Relaxed structures: Na2PdO3

In Na2PdO3, one Na atom in 12 (site 2 of 3) was replaced by Li or Ca. All runs used one cell of 36 atoms, in which the atoms and the lattice relaxed.

Na2PdO3 (C2/m), relaxed in SOGGA (VASP):
{"group": "C2/m", "cell": {"a": 5.368, "b": 9.298, "c": 5.593, "beta": 108.98}, "sites": [["Na", "2a", 0, 0, 0], ["Na", "2d", 0, 0.5, 0.5], ["Na", "4g", 0, 0.3409, 0], ["O", "4i", 0.2069, 0, 0.7076], ["O", "8j", 0.2478, 0.1824, 0.2927], ["Pd", "4h", 0, 0.1669, 0.5]]}

Na2PdO3 (C2/m), relaxed in r2SCAN+SOC (our DFT code):
{"group": "C2/m", "cell": {"a": 5.374, "b": 9.308, "c": 5.591, "beta": 108.99}, "sites": [["Na", "2a", 0, 0, 0], ["Na", "2d", 0, 0.5, 0.5], ["Na", "4g", 0, 0.3411, 0], ["O", "4i", 0.2088, 0, 0.7098], ["O", "8j", 0.2478, 0.1817, 0.2905], ["Pd", "4h", 0, 0.167, 0.5]]}

Li substituting for Na (site 2 of 3) in Na2PdO3 (C2/m), 1 in 12, relaxed in r2SCAN (our DFT code):
{"group": "C2/m", "cell": {"a": 10.681, "b": 9.244, "c": 8.873, "beta": 117.05}, "sites": [["Li", "2a", 0, 0, 0], ["Na", "2c", 0, 0, 0.5], ["Na", "4h", 0, 0.3414, 0.5], ["Na", "4i", 0.1655, 0.5, 0.3333], ["Na", "4i", 0.1686, 0.5, 0.8349], ["Na", "8j", 0.1693, 0.1597, 0.835], ["O", "4i", 0.0243, 0, 0.2535], ["O", "4i", 0.1391, 0.5, 0.0693], ["O", "4i", 0.1939, 0.5, 0.5981], ["O", "8j", 0.0113, 0.3178, 0.2348], ["O", "8j", 0.1478, 0.1734, 0.0935], ["O", "8j", 0.1796, 0.1818, 0.5687], ["Pd", "4g", 0, 0.331, 0], ["Pd", "8j", 0.1653, 0.1659, 0.3315]]}

Li substituting for Na (site 2 of 3) in Na2PdO3 (C2/m), 1 in 12, relaxed in PBEsol (our DFT code):
{"group": "C2/m", "cell": {"a": 10.689, "b": 9.249, "c": 8.88, "beta": 117.08}, "sites": [["Li", "2a", 0, 0, 0], ["Na", "2c", 0, 0, 0.5], ["Na", "4h", 0, 0.3409, 0.5], ["Na", "4i", 0.1655, 0.5, 0.3333], ["Na", "4i", 0.1687, 0.5, 0.835], ["Na", "8j", 0.1695, 0.1601, 0.835], ["O", "4i", 0.0252, 0, 0.2535], ["O", "4i", 0.1379, 0.5, 0.0687], ["O", "4i", 0.1949, 0.5, 0.5986], ["O", "8j", 0.0118, 0.3172, 0.2341], ["O", "8j", 0.1469, 0.1734, 0.0938], ["O", "8j", 0.1803, 0.1824, 0.5681], ["Pd", "4g", 0, 0.3309, 0], ["Pd", "8j", 0.1652, 0.1658, 0.3314]]}

Li substituting for Na (site 2 of 3) in Na2PdO3 (C2/m), 1 in 12, relaxed in SOGGA (VASP):
{"group": "C2/m", "cell": {"a": 10.683, "b": 9.231, "c": 8.867, "beta": 117.14}, "sites": [["Li", "2a", 0, 0, 0], ["Na", "2c", 0, 0, 0.5], ["Na", "4h", 0, 0.3412, 0.5], ["Na", "4i", 0.1654, 0.5, 0.3333], ["Na", "4i", 0.1687, 0.5, 0.835], ["Na", "8j", 0.1698, 0.16, 0.835], ["O", "4i", 0.0253, 0, 0.2531], ["O", "4i", 0.1376, 0.5, 0.0686], ["O", "4i", 0.1952, 0.5, 0.5987], ["O", "8j", 0.0118, 0.317, 0.234], ["O", "8j", 0.1466, 0.1732, 0.0937], ["O", "8j", 0.1804, 0.1826, 0.568], ["Pd", "4g", 0, 0.3308, 0], ["Pd", "8j", 0.1652, 0.1658, 0.3314]]}

Li substituting for Na (site 2 of 3) in Na2PdO3 (C2/m), 1 in 12, relaxed in r2SCAN+SOC (our DFT code):
{"group": "C2/m", "cell": {"a": 10.683, "b": 9.245, "c": 8.873, "beta": 117.06}, "sites": [["Li", "2a", 0, 0, 0], ["Na", "2c", 0, 0, 0.5], ["Na", "4h", 0, 0.3414, 0.5], ["Na", "4i", 0.1655, 0.5, 0.3333], ["Na", "4i", 0.1686, 0.5, 0.8349], ["Na", "8j", 0.1693, 0.1597, 0.835], ["O", "4i", 0.0243, 0, 0.2535], ["O", "4i", 0.1391, 0.5, 0.0693], ["O", "4i", 0.1939, 0.5, 0.5981], ["O", "8j", 0.0113, 0.3178, 0.2348], ["O", "8j", 0.1478, 0.1734, 0.0935], ["O", "8j", 0.1796, 0.1818, 0.5687], ["Pd", "4g", 0, 0.331, 0], ["Pd", "8j", 0.1653, 0.1659, 0.3315]]}

Ca substituting for Na (site 2 of 3) in Na2PdO3 (C2/m), 1 in 12, relaxed in r2SCAN (our DFT code):
{"group": "C2/m", "cell": {"a": 10.758, "b": 9.414, "c": 8.989, "beta": 116.83}, "sites": [["Ca", "2a", 0, 0, 0], ["Na", "2c", 0, 0, 0.5], ["Na", "4h", 0, 0.3409, 0.5], ["Na", "4i", 0.158, 0.5, 0.8286], ["Na", "4i", 0.1678, 0.5, 0.3339], ["Na", "8j", 0.1689, 0.1623, 0.8285], ["O", "4i", 0.0242, 0, 0.264], ["O", "4i", 0.1388, 0.5, 0.0683], ["O", "4i", 0.195, 0.5, 0.5978], ["O", "8j", 0.0141, 0.3181, 0.2349], ["O", "8j", 0.1556, 0.18, 0.0978], ["O", "8j", 0.1789, 0.1826, 0.5673], ["Pd", "4g", 0, 0.3335, 0], ["Pd", "8j", 0.167, 0.1674, 0.3343]]}

Ca substituting for Na (site 2 of 3) in Na2PdO3 (C2/m), 1 in 12, relaxed in PBEsol (our DFT code):
{"group": "C2/m", "cell": {"a": 10.774, "b": 9.404, "c": 8.992, "beta": 116.87}, "sites": [["Ca", "2a", 0, 0, 0], ["Na", "2c", 0, 0, 0.5], ["Na", "4h", 0, 0.3404, 0.5], ["Na", "4i", 0.1579, 0.5, 0.8286], ["Na", "4i", 0.1675, 0.5, 0.334], ["Na", "8j", 0.1691, 0.1628, 0.8285], ["O", "4i", 0.0252, 0, 0.2641], ["O", "4i", 0.1376, 0.5, 0.0677], ["O", "4i", 0.1962, 0.5, 0.5986], ["O", "8j", 0.0146, 0.3175, 0.2344], ["O", "8j", 0.1543, 0.1803, 0.0978], ["O", "8j", 0.1798, 0.1832, 0.567], ["Pd", "4g", 0, 0.3334, 0], ["Pd", "8j", 0.1668, 0.1672, 0.334]]}

Ca substituting for Na (site 2 of 3) in Na2PdO3 (C2/m), 1 in 12, relaxed in SOGGA (VASP):
{"group": "C2/m", "cell": {"a": 10.77, "b": 9.388, "c": 8.98, "beta": 116.94}, "sites": [["Ca", "2a", 0, 0, 0], ["Na", "2c", 0, 0, 0.5], ["Na", "4h", 0, 0.3406, 0.5], ["Na", "4i", 0.1581, 0.5, 0.8287], ["Na", "4i", 0.1675, 0.5, 0.334], ["Na", "8j", 0.169, 0.1624, 0.8285], ["O", "4i", 0.0256, 0, 0.2644], ["O", "4i", 0.1373, 0.5, 0.0677], ["O", "4i", 0.1964, 0.5, 0.5987], ["O", "8j", 0.0147, 0.3174, 0.2343], ["O", "8j", 0.1544, 0.1806, 0.0981], ["O", "8j", 0.1799, 0.1832, 0.5668], ["Pd", "4g", 0, 0.3334, 0], ["Pd", "8j", 0.1669, 0.1672, 0.334]]}

Ca substituting for Na (site 2 of 3) in Na2PdO3 (C2/m), 1 in 12, relaxed in r2SCAN+SOC (our DFT code):
{"group": "C2/m", "cell": {"a": 10.759, "b": 9.417, "c": 8.989, "beta": 116.83}, "sites": [["Ca", "2a", 0, 0, 0], ["Na", "2c", 0, 0, 0.5], ["Na", "4h", 0, 0.3409, 0.5], ["Na", "4i", 0.1581, 0.5, 0.8285], ["Na", "4i", 0.1679, 0.5, 0.3338], ["Na", "8j", 0.1689, 0.1623, 0.8285], ["O", "4i", 0.0241, 0, 0.264], ["O", "4i", 0.1388, 0.5, 0.0681], ["O", "4i", 0.1951, 0.5, 0.5977], ["O", "8j", 0.0142, 0.3181, 0.2348], ["O", "8j", 0.1557, 0.1799, 0.0979], ["O", "8j", 0.1788, 0.1826, 0.5672], ["Pd", "4g", 0, 0.3334, 0], ["Pd", "8j", 0.167, 0.1674, 0.3342]]}
